Relaxed structures: Sc4TiN4

In Sc4TiN4, one Sc atom in 16 was replaced by Zr, La or W. All runs used one cell of 36 atoms, in which the atoms and the lattice relaxed.

Zr substituting for Sc in Sc4TiN4 (I4/m), 1 in 16, relaxed in r2SCAN:
36
Lattice="0.0035 -7.0205 4.5083 7.0198 -0.0035 -4.5083 7.0198 -0.0035 4.5083" pbc="T T T"
Sc 6.26 -2.176 -2.253
Sc 9.198 -0.772 -2.248
N 7.686 -4.977 0
Sc 5.685 -4.278 0
Sc 8.357 -2.747 0
N 6.349 -2.038 0
Sc 4.275 -1.344 0
Sc 11.303 -1.336 0
N 2.044 -0.684 0
N 9.054 -0.68 0
Sc 4.852 -6.259 2.247
N 2.837 -5.56 2.24
N 11.204 -1.486 2.247
Sc 9.198 -0.772 2.248
N 9.857 -5.563 2.268
Sc 7.78 -4.847 2.262
N 5.548 -4.18 2.251
N 12.568 -4.184 2.257
Ti 3.513 -3.508 2.256
Ti 10.533 -3.511 2.252
N 1.474 -2.838 2.251
N 8.494 -2.841 2.258
Sc 6.26 -2.176 2.253
N 4.184 -1.482 2.261
Ti 0.012 -7.017 4.508
Ti 7.007 -7.022 4.508
N 4.984 -6.351 4.508
N 12.008 -6.36 4.508
Zr 2.76 -5.671 4.508
Sc 9.764 -5.695 4.508
N 7.689 -4.997 4.508
Sc 5.686 -4.27 4.508
Sc 8.359 -2.746 4.508
N 6.347 -2.04 4.508
Sc 4.852 -6.259 6.769
Sc 7.78 -4.847 6.755

Zr substituting for Sc in Sc4TiN4 (I4/m), 1 in 16, relaxed in PBEsol:
36
Lattice="0.0029 -6.9681 4.4753 6.9658 -0.0029 -4.4753 6.9658 -0.0029 4.4753" pbc="T T T"
Sc 6.216 -2.157 -2.237
Sc 9.124 -0.762 -2.231
N 7.625 -4.94 0
Sc 5.639 -4.241 0
Sc 8.293 -2.728 0
N 6.301 -2.021 0
Sc 4.24 -1.336 0
Sc 11.21 -1.328 0
N 2.026 -0.679 0
N 8.982 -0.671 0
Sc 4.817 -6.216 2.231
N 2.816 -5.516 2.226
N 9.782 -5.519 2.249
Sc 7.716 -4.812 2.244
N 12.47 -4.151 2.239
N 5.504 -4.148 2.236
Ti 3.487 -3.479 2.24
Ti 10.453 -3.482 2.236
N 1.464 -2.818 2.235
N 8.43 -2.821 2.24
Sc 6.216 -2.157 2.237
N 4.151 -1.471 2.243
N 11.117 -1.474 2.232
Sc 9.124 -0.762 2.231
Ti 0.006 -6.967 4.475
Ti 6.956 -6.969 4.475
N 4.947 -6.304 4.475
N 11.916 -6.312 4.475
Zr 2.739 -5.633 4.475
Sc 9.694 -5.648 4.475
N 7.63 -4.958 4.475
Sc 5.641 -4.233 4.475
Sc 8.296 -2.731 4.475
N 6.3 -2.022 4.475
Sc 4.817 -6.216 6.72
Sc 7.716 -4.812 6.706

La substituting for Sc in Sc4TiN4 (I4/m), 1 in 16, relaxed in r2SCAN:
36
Lattice="0.0182 -7.0323 4.5731 7.1049 -0.0182 -4.5731 7.1049 -0.0182 4.5731" pbc="T T T"
Sc 6.326 -2.203 -2.288
Sc 9.309 -0.807 -2.279
N 7.669 -4.982 0
Sc 5.731 -4.288 0
Sc 8.414 -2.757 0
N 6.418 -2.056 0
Sc 4.344 -1.361 0
Sc 11.432 -1.406 0
N 2.004 -0.743 0
N 9.171 -0.72 0
Ti 7.103 -0.039 0
N 2.909 -5.53 2.124
Sc 4.937 -6.29 2.228
Ti 3.566 -3.509 2.232
Sc 7.869 -4.859 2.313
N 5.628 -4.207 2.289
N 12.733 -4.225 2.284
Ti 10.671 -3.527 2.341
N 8.59 -2.86 2.29
N 1.485 -2.842 2.283
Sc 6.326 -2.203 2.288
N 4.236 -1.486 2.285
N 11.341 -1.504 2.288
Sc 9.309 -0.807 2.279
N 10.014 -5.548 2.449
N 5.226 -6.422 4.573
N 12.171 -6.416 4.573
Sc 9.879 -5.743 4.573
La 2.886 -5.532 4.573
N 7.804 -5.018 4.573
Sc 5.816 -4.304 4.573
Sc 8.442 -2.769 4.573
N 6.419 -2.064 4.573
Ti 7.1 -0.026 4.573
Sc 7.869 -4.859 6.833
Sc 4.937 -6.29 6.918

La substituting for Sc in Sc4TiN4 (I4/m), 1 in 16, relaxed in PBEsol:
36
Lattice="0.018 -6.9786 4.5351 7.0496 -0.018 -4.5351 7.0496 -0.018 4.5351" pbc="T T T"
Sc 6.28 -2.183 -2.27
Sc 9.238 -0.795 -2.259
N 7.607 -4.952 0
Sc 5.679 -4.252 0
Sc 8.348 -2.741 0
N 6.368 -2.041 0
Sc 11.34 -1.394 0
Sc 4.309 -1.344 0
N 1.991 -0.727 0
N 9.101 -0.714 0
Ti 7.058 -0.041 0
N 2.883 -5.493 2.111
Sc 4.899 -6.247 2.212
Ti 3.535 -3.486 2.215
Sc 7.803 -4.826 2.294
N 5.58 -4.172 2.272
N 12.629 -4.19 2.263
Ti 10.585 -3.504 2.32
N 1.477 -2.823 2.266
N 8.527 -2.841 2.269
Sc 6.28 -2.183 2.27
N 4.205 -1.473 2.264
N 11.254 -1.491 2.271
Sc 9.238 -0.795 2.259
N 9.932 -5.511 2.424
N 5.184 -6.373 4.535
N 12.072 -6.367 4.535
Sc 9.809 -5.697 4.535
La 2.867 -5.483 4.535
N 7.745 -4.979 4.535
Sc 5.771 -4.271 4.535
Sc 8.381 -2.753 4.535
N 6.372 -2.045 4.535
Ti 7.042 -0.025 4.535
Sc 7.803 -4.826 6.776
Sc 4.899 -6.247 6.858

W substituting for Sc in Sc4TiN4 (I4/m), 1 in 16, relaxed in r2SCAN:
36
Lattice="-0.0085 -7.0009 4.4798 6.9636 0.0085 -4.4798 6.9636 0.0085 4.4798" pbc="T T T"
Sc 9.123 -0.728 -2.25
Sc 6.204 -2.158 -2.238
N 7.651 -4.954 0
Sc 5.644 -4.254 0
Sc 8.325 -2.755 0
N 6.293 -2.028 0
Sc 4.211 -1.311 0
Sc 11.227 -1.281 0
N 2.041 -0.677 0
N 8.968 -0.662 0
Ti 10.423 -3.533 2.149
N 2.785 -5.568 2.244
N 9.748 -5.56 2.236
Sc 7.718 -4.839 2.234
N 5.486 -4.157 2.241
N 12.45 -4.148 2.239
N 1.46 -2.834 2.239
N 8.424 -2.825 2.241
Sc 6.204 -2.158 2.238
N 4.15 -1.458 2.247
N 11.114 -1.45 2.233
Sc 4.792 -6.231 2.254
Ti 3.459 -3.541 2.331
Sc 9.123 -0.728 2.25
Ti 0.064 -6.966 4.48
Ti 6.923 -6.989 4.48
N 4.903 -6.322 4.48
N 11.905 -6.308 4.48
Sc 9.675 -5.655 4.48
W 2.759 -5.615 4.48
N 7.612 -4.956 4.48
Sc 5.588 -4.252 4.48
Sc 8.299 -2.731 4.48
N 6.301 -2.02 4.48
Sc 4.792 -6.231 6.705
Sc 7.718 -4.839 6.726

W substituting for Sc in Sc4TiN4 (I4/m), 1 in 16, relaxed in PBEsol:
36
Lattice="-0.007 -6.9513 4.4468 6.9117 0.007 -4.4468 6.9117 0.007 4.4468" pbc="T T T"
Sc 6.165 -2.14 -2.223
Sc 9.051 -0.723 -2.231
N 7.605 -4.92 0
Sc 5.608 -4.225 0
Sc 8.262 -2.73 0
N 6.251 -2.012 0
Sc 4.183 -1.311 0
Sc 11.136 -1.279 0
N 2.029 -0.675 0
N 8.901 -0.655 0
Ti 10.352 -3.491 2.146
Sc 4.76 -6.191 2.236
N 2.77 -5.523 2.244
N 9.682 -5.516 2.203
Sc 7.657 -4.806 2.218
N 5.448 -4.128 2.227
N 12.36 -4.121 2.22
N 1.452 -2.817 2.226
N 8.364 -2.81 2.221
Sc 6.165 -2.14 2.223
N 4.117 -1.454 2.228
N 11.029 -1.447 2.219
Sc 9.051 -0.723 2.231
Ti 3.44 -3.498 2.301
Ti 0.05 -6.928 4.447
Ti 6.874 -6.939 4.447
N 4.852 -6.273 4.447
N 11.815 -6.266 4.447
W 2.718 -5.62 4.447
Sc 9.61 -5.615 4.447
N 7.554 -4.925 4.447
Sc 5.552 -4.214 4.447
Sc 8.243 -2.713 4.447
N 6.253 -2.007 4.447
Sc 4.76 -6.191 6.658
Sc 7.657 -4.806 6.675
